Orthorhombic CN2OTe2 from first principles

CN2OTe2 was built from CN2OS2 (P212121) by replacing S by Te.

How was it computed?
We optimised the atoms and lattice with plane-wave rev-vdW-DF2 in VASP, keeping the symmetry. We then ran the hybrid HSE06+D3(BJ) (VASP) on the result.

Computing times, on virtual CPUs of a shared Intel Xeon server
Method | k-points | One run
rev-vdW-DF2 (VASP) | 5×2×2 | 3.7 min on 8 CPUs
r2SCAN+D3(BJ) (VASP) | 5×2×2 | 7.3 min on 2 CPUs
N12-SX (VASP) | 3×1×1 | 9.1 min on 1 CPU
HSE06+D3(BJ) (VASP) | 3×1×1 | 10 min on 1 CPU
One run is the wall time to compute the 24-atom cell from scratch, at fixed geometry with those k-points, plus any analysis of its bands, orbitals and charges, which differs between methods.

A machine-learned potential finds that this structure, once disturbed, distorts and gains at least 33 meV per atom. Spin-orbit coupling is left out of the properties listed below, though the crystal holds Te. The formation energy's elemental references include diamond-cubic C. Optical values are for the mean permittivity over polarisations, from direct transitions, broadened by 0.1 eV or more, and lack excitons, local fields and phonons. They have a k-mesh of their own (8×4×4), which can leave them a few per cent off. For HSE06+D3(BJ) they come from its own bands, often on a coarser mesh. The onset of absorption is not the band gap. In tests on known crystals, it was typically 23% too low in PBEsol and 8% too low in r2SCAN, but 9% too high with the hybrid HSE06.

Where are the atoms?
data_CN2OTe2
_symmetry_space_group_name_H-M 'P212121'
_symmetry_Int_Tables_number 19
_cell_length_a 4.335
_cell_length_b 9.995
_cell_length_c 10.854
_cell_angle_alpha 90
_cell_angle_beta 90
_cell_angle_gamma 90
loop_
_atom_site_label
_atom_site_fract_x
_atom_site_fract_y
_atom_site_fract_z
C1 0.2178 0.135 0.1761
N1 0.133 0.0266 0.1518
N2 0.1378 0.3973 0.079
O1 0.0552 0.3325 0.6078
Te1 0.421 0.3207 0.2077
Te2 0.1092 0.5801 0.0303

What does the calculation predict?
Property | Method and value
Band gap (eV) | rev-vdW-DF2 gives 0.39, HSE06+D3(BJ) gives 0.92
Formation energy (eV/atom) | rev-vdW-DF2 gives 0.401
Volume per atom (Å³) | rev-vdW-DF2 gives 19.60
Onset of strong absorption (10 per μm), in eV | rev-vdW-DF2 gives 1.18, HSE06+D3(BJ) gives 1.33

In rev-vdW-DF2 the gap is indirect; the valence edge is mainly Te p and N p; the conduction edge is mainly Te p and N p. The machine-learned potential MACE-MPA-0+D3(BJ) has no result, as it relaxes the crystal to another structure.

What is known of its stability?
In rev-vdW-DF2 it is unstable against its elements.